Relaxed structures: BeS

The crystal structure of BeS was changed from wurtzite to zinc blende, C2/m or NiAs type. The composition was held, and the atoms and the lattice relaxed within each structure's symmetry.

BeS (P63mc), relaxed in r2SCAN+D3(BJ) (VASP):
{"group": "P6_3mc", "cell": {"a": 3.418, "c": 5.637}, "sites": [["Be", "2b", "1/3", "2/3", 0.0001], ["S", "2b", "1/3", "2/3", 0.374]]}

BeS (P63mc), relaxed in rev-vdW-DF2 (Quantum ESPRESSO):
{"group": "P6_3mc", "cell": {"a": 3.43, "c": 5.659}, "sites": [["Be", "2b", "1/3", "2/3", 0.0002], ["S", "2b", "1/3", "2/3", 0.3739]]}

BeS (P63mc), relaxed in optB86b-vdW (VASP):
{"group": "P6_3mc", "cell": {"a": 3.433, "c": 5.662}, "sites": [["Be", "2b", "1/3", "2/3", 0.0002], ["S", "2b", "1/3", "2/3", 0.3739]]}

BeS (P63mc), relaxed in r2SCAN+rVV10 (VASP):
{"group": "P6_3mc", "cell": {"a": 3.43, "c": 5.657}, "sites": [["Be", "2b", "1/3", "2/3", 0.0001], ["S", "2b", "1/3", "2/3", 0.374]]}

BeS (F-43m), relaxed in r2SCAN+D3(BJ) (VASP):
{"group": "F-43m", "cell": {"a": 4.847}, "sites": [["Be", "4a", 0, 0, 0], ["S", "4c", 0.25, 0.25, 0.25]]}

BeS (F-43m), relaxed in rev-vdW-DF2 (Quantum ESPRESSO):
{"group": "F-43m", "cell": {"a": 4.865}, "sites": [["Be", "4a", 0, 0, 0], ["S", "4c", 0.25, 0.25, 0.25]]}

BeS (F-43m), relaxed in optB86b-vdW (VASP):
{"group": "F-43m", "cell": {"a": 4.868}, "sites": [["Be", "4a", 0, 0, 0], ["S", "4c", 0.25, 0.25, 0.25]]}

BeS (P-3m1), relaxed in optB86b-vdW (VASP):
{"group": "P-3m1", "cell": {"a": 3.47, "c": 6.034}, "sites": [["Be", "2d", "1/3", "2/3", 0.3666], ["S", "2d", "1/3", "2/3", 0.7327]]}

BeS (P63/mmc), unstable to distortion according to a learned potential, relaxed in r2SCAN+D3(BJ) (VASP):
{"group": "P6_3/mmc", "cell": {"a": 3.279, "c": 5.219}, "sites": [["Be", "2a", 0, 0, 0], ["S", "2c", "1/3", "2/3", 0.25]]}

BeS (P63/mmc), unstable to distortion according to a learned potential, relaxed in rev-vdW-DF2 (Quantum ESPRESSO):
{"group": "P6_3/mmc", "cell": {"a": 3.294, "c": 5.251}, "sites": [["Be", "2a", 0, 0, 0], ["S", "2c", "1/3", "2/3", 0.25]]}

BeS (P63/mmc), unstable to distortion according to a learned potential, relaxed in optB86b-vdW (VASP):
{"group": "P6_3/mmc", "cell": {"a": 3.297, "c": 5.256}, "sites": [["Be", "2a", 0, 0, 0], ["S", "2c", "1/3", "2/3", 0.25]]}

BeS (P63/mmc), unstable to distortion according to a learned potential, relaxed in r2SCAN+rVV10 (VASP):
{"group": "P6_3/mmc", "cell": {"a": 3.293, "c": 5.246}, "sites": [["Be", "2a", 0, 0, 0], ["S", "2c", "1/3", "2/3", 0.25]]}
